Tetragonal BaIn2Ga2 from first principles

The starting structure is a calculated one from the Alexandria database (agm002213010).

Method
Structure relaxed by r2SCAN in our DFT code. Relaxed separately: the hybrid HSE06 (our DFT code), PBEsol (our DFT code) and the hybrid HSEsol+SOC (our DFT code).

Computing times, on virtual CPUs of a shared AMD EPYC server
Method | k-points | One run
r2SCAN (our DFT code) | 9×9×9 | 50 s on 1 CPU
r2SCAN (VASP) | 9×9×9 | not given
PBEsol (our DFT code) | 9×9×9 | 31 s on 1 CPU
MS1 (VASP) | 9×9×9 | not given
r2SCAN+SOC (our DFT code) | 9×9×9 | 83 s on 1 CPU
HSE06 (our DFT code) | 7×7×7 | 38 s on 4 CPUs
HSEsol+SOC (our DFT code) | 7×7×7 | 83 s on 16 CPUs
One run is the wall time to compute the 5-atom cell from scratch, at fixed geometry with those k-points, plus any analysis of its bands, orbitals and charges, which differs between methods.

HSE06 tends to make a metal's bands too wide and its moments too large, so a GGA is often nearer to measurement. HSEsol+SOC tends to make a metal's bands too wide and its moments too large, so a GGA is often nearer to measurement. HSEsol is HSE06's screened hybrid on PBEsol in place of PBE. The density of states is a broadened average over interpolated bands, and can be 20% or more from the value at the Fermi level itself.

Structure
data_BaIn2Ga2
_symmetry_space_group_name_H-M 'I4/mmm'
_symmetry_Int_Tables_number 139
_cell_length_a 4.788
_cell_length_b 4.788
_cell_length_c 11.299
_cell_angle_alpha 90
_cell_angle_beta 90
_cell_angle_gamma 90
loop_
_atom_site_label
_atom_site_fract_x
_atom_site_fract_y
_atom_site_fract_z
Ga1 0 0 0.3874
In1 0 0.5 0.25
Ba1 0 0 0

Properties
Property | Method and value
Formation energy (eV/atom) | r2SCAN gives −0.508, HSE06 gives −0.462, PBEsol gives −0.443
Volume per atom (Å³) | r2SCAN gives 25.90, HSE06 gives 26.13, PBEsol gives 25.09, HSEsol+SOC gives 24.98
Bulk modulus (GPa) | HSE06 gives 44, PBEsol gives 48
Density of states at E_F (states/eV per atom) | r2SCAN gives 0.21, HSE06 gives 0.22, PBEsol gives 0.24, HSEsol+SOC gives 0.20
Shear modulus (GPa) | PBEsol gives 30
Debye temperature from elasticity (K) | PBEsol gives 239
Highest phonon at Γ (cm⁻¹) | r2SCAN gives 208, HSE06 gives 210, PBEsol gives 214, HSEsol+SOC gives 222

It has no band gap in r2SCAN, and the states at the Fermi level are mainly Ga p and In p. It has none in HSE06 or HSEsol+SOC either.

Stability
At 0 K, r2SCAN finds no imaginary vibration at the zone centre.